Orthorhombic Cd2HgZnSe4 from first principles

Cd2HgZnSe4 was modelled from Cd2HgZnSe4 (Amm2; itself made from CdZnSe2 by substitution) by rearranging the Cd and Hg atoms into a pattern of space group Ima2.

Structure relaxed by HSE06 in the program VASP. Also run on that structure: the hybrid r2SCAN0 (VASP). Relaxed separately: r2SCAN (VASP) and the machine-learned potential PET-OMat-S.

Computing times, on virtual CPUs of a shared Intel Xeon server
Method | k-points | One run
HSE06 (VASP) | 2×2×2 | 8.8 min on 16 CPUs
r2SCAN (VASP) | 4×4×4 | 4.4 min on 16 CPUs
r2SCAN0 (VASP) | 2×2×2 | 5.6 min on 16 CPUs
PET-OMat-S | n/a | under 1 s on 1 CPU
One run is the wall time to compute the 16-atom cell from scratch, at fixed geometry with those k-points, plus any analysis of its bands, orbitals and charges, which differs between methods. Semilocal runs correct the energies, forces and stresses of HSE06 (VASP) for a coarse k-mesh, and a single run's time leaves them out.

Spin-orbit coupling is left out of the properties listed below, though the crystal holds Hg. r2SCAN0 is a global hybrid on r2SCAN. r2SCAN0 typically makes a semiconductor's gap 0.7 eV too wide. The HSE06 k-mesh is coarse, which can put its gap about 0.05 eV off.

Property | Method and value
Band gap (eV) | HSE06 gives 1.13, r2SCAN gives 0.60, r2SCAN0 gives 2.02
Formation energy (eV/atom) | HSE06 gives −0.657, r2SCAN gives −0.629, PET-OMat-S gives −0.521
Volume per atom (Å³) | HSE06 gives 27.59, r2SCAN gives 27.44, PET-OMat-S gives 28.48
Bulk modulus (GPa) | PET-OMat-S gives 46
Harmonic-mean electron mass (m_e) | r2SCAN gives 0.064
Harmonic-mean hole mass (m_e) | r2SCAN gives 0.17

In HSE06 the gap is direct in this ordered cell; the valence edge is mainly Se p; the conduction edge is mainly Se s, Hg s and Cd s.

At 0 K, PET-OMat-S finds no imaginary vibration at the zone centre.

The crystal is orthorhombic, Ima2 (No. 46), with a = 8.527 Å, b = 8.548 Å, c = 12.112 Å. Its sites are Zn 4a (0, 0, 0.7502); Se 4b (1/4, 0.001, 0.1250), 8c (0.001, 0.261, 0.3685), 4b (1/4, 0.498, 0.1365); Cd 4b (1/4, 0.248, 0.4997), 4a (0, 0, 0.2511); Hg 4b (1/4, 0.746, 0.0004). Zn has 4 Se at 2.49 to 2.54 Å; Cd has 4 Se at 2.62 to 2.68 Å; Hg has 4 Se at 2.65 to 2.68 Å.